Crystal record: Bi5SbSe2Te7 (Cm)

The starting structure is that of Bi2Te3 (R-3m), with 2/9 of the Te replaced by Se and 1/6 of the Bi replaced by Sb in one ordered arrangement.

Structure relaxed by HSE06+D3 in the program VASP. Relaxed separately: r2SCAN+D3(BJ) (our DFT code).

Computing times, on virtual CPUs of a shared AMD EPYC server
Method | k-points | One run
HSE06+D3 (VASP) | 3×1×3 | not given
r2SCAN+D3(BJ) (our DFT code) | 6×3×6 | 3.3 min on 2 CPUs
HISS (our DFT code) | 4×2×4 | 1.9 min on 6 CPUs
One run is the wall time to compute the 15-atom cell from scratch, at fixed geometry with those k-points, plus any analysis of its bands, orbitals and charges, which differs between methods. Semilocal runs correct the energies, forces and stresses of HSE06+D3 (VASP) and HISS (our DFT code) for a coarse k-mesh, and a single run's time leaves them out.

Spin-orbit coupling is left out of the properties listed below, though the crystal holds Bi, Sb and Te. HSE06+D3 (VASP): In tests on layered crystals, this functional mostly had a layer's own lattice within 1%, but put the layers 2 to 3% too far apart. The HSE06+D3 k-mesh is coarse, which can put its gap about 0.1 eV off.

The crystal is monoclinic, Cm (No. 8), with a = 22.354 Å, b = 4.297 Å, c = 11.412 Å, β = 115.9°. Its sites are Se 2a (0.9989, 0, 0.9970), 2a (0.6666, 0, 0.0002); Sb 2a (0.7340, 0, 0.8085); Te 2a (0.5275, 0, 0.3583), 2a (0.1445, 0, 0.6474), 2a (0.1867, 0, 0.3515), 2a (0.8079, 0, 0.6508), 2a (0.8551, 0, 0.3518), 2a (0.3321, 0, 0.9973), 2a (0.4798, 0, 0.6472); Bi 2a (0.4056, 0, 0.8161), 2a (0.2604, 0, 0.1836), 2a (0.0722, 0, 0.8205), 2a (0.9332, 0, 0.1912), 2a (0.5956, 0, 0.1786).

At 0 K, the machine-learned potential PET-OMat-S+D3(BJ) finds no imaginary vibration in a supercell of 60 atoms.

Property | Method and value
Band gap (eV) | HSE06+D3 gives 0.61, r2SCAN+D3(BJ) gives 0.48
Formation energy (eV/atom) | r2SCAN+D3(BJ) gives −0.291
Volume per atom (Å³) | HSE06+D3 gives 32.87, r2SCAN+D3(BJ) gives 33.32

In HSE06+D3 the gap is direct; the valence edge is mainly Te p. rVV10 in our DFT code disagrees on the band gap, giving 0.06 eV. Local-orbital LDA in the program GPAW disagrees on the band gap, giving 0.18 eV.